Relaxed structures: BaAg2SnS4

Biaxial strain was applied to BaAg2SnS4 in the (001) plane. Positive strain is tensile. The atoms and the rest of the lattice relaxed, so that the only stress is the imposed one.

BaAg2SnS4 (I222), -0.5% biaxial strain in the (001) plane, relaxed in r2SCAN (VASP):
{"group": "I222", "cell": {"a": 6.814, "b": 7.197, "c": 8.236}, "sites": [["Ag", "4j", 0, 0.5, 0.1854], ["Ba", "2a", 0, 0, 0], ["S", "8k", 0.2028, 0.1925, 0.3306], ["Sn", "2c", 0, 0, 0.5]]}

BaAg2SnS4 (I222), -0.5% biaxial strain in the (001) plane, relaxed in PBEsol (VASP):
{"group": "I222", "cell": {"a": 6.727, "b": 7.062, "c": 8.119}, "sites": [["Ag", "4j", 0, 0.5, 0.1853], ["Ba", "2a", 0, 0, 0], ["S", "8k", 0.2044, 0.1968, 0.3271], ["Sn", "2c", 0, 0, 0.5]]}

BaAg2SnS4 (I222), +0.5% biaxial strain in the (001) plane, relaxed in r2SCAN (VASP):
{"group": "I222", "cell": {"a": 6.883, "b": 7.269, "c": 8.153}, "sites": [["Ag", "4j", 0, 0.5, 0.1854], ["Ba", "2a", 0, 0, 0], ["S", "8k", 0.2038, 0.1896, 0.3296], ["Sn", "2c", 0, 0, 0.5]]}

BaAg2SnS4 (I222), +0.5% biaxial strain in the (001) plane, relaxed in PBEsol (VASP):
{"group": "I222", "cell": {"a": 6.795, "b": 7.133, "c": 8.033}, "sites": [["Ag", "4j", 0, 0.5, 0.1859], ["Ba", "2a", 0, 0, 0], ["S", "8k", 0.2056, 0.1939, 0.3262], ["Sn", "2c", 0, 0, 0.5]]}

BaAg2SnS4 (I222), +1% biaxial strain in the (001) plane, relaxed in r2SCAN (VASP):
{"group": "I222", "cell": {"a": 6.917, "b": 7.305, "c": 8.115}, "sites": [["Ag", "4j", 0, 0.5, 0.1854], ["Ba", "2a", 0, 0, 0], ["S", "8k", 0.2042, 0.1882, 0.3291], ["Sn", "2c", 0, 0, 0.5]]}

BaAg2SnS4 (I222), +1% biaxial strain in the (001) plane, relaxed in PBEsol (VASP):
{"group": "I222", "cell": {"a": 6.829, "b": 7.169, "c": 7.994}, "sites": [["Ag", "4j", 0, 0.5, 0.186], ["Ba", "2a", 0, 0, 0], ["S", "8k", 0.2061, 0.1924, 0.3258], ["Sn", "2c", 0, 0, 0.5]]}

BaAg2SnS4 (I222), +1% biaxial strain in the (001) plane, other dimensions held, relaxed in r2SCAN (VASP):
{"group": "I222", "cell": {"a": 6.917, "b": 7.305, "c": 8.194}, "sites": [["Ag", "4j", 0, 0.5, 0.1839], ["Ba", "2a", 0, 0, 0], ["S", "8k", 0.2041, 0.1877, 0.3298], ["Sn", "2c", 0, 0, 0.5]]}

BaAg2SnS4 (I222), +1% biaxial strain in the (001) plane, other dimensions held, relaxed in PBEsol (VASP):
{"group": "I222", "cell": {"a": 6.829, "b": 7.169, "c": 8.075}, "sites": [["Ag", "4j", 0, 0.5, 0.1845], ["Ba", "2a", 0, 0, 0], ["S", "8k", 0.206, 0.1918, 0.3264], ["Sn", "2c", 0, 0, 0.5]]}
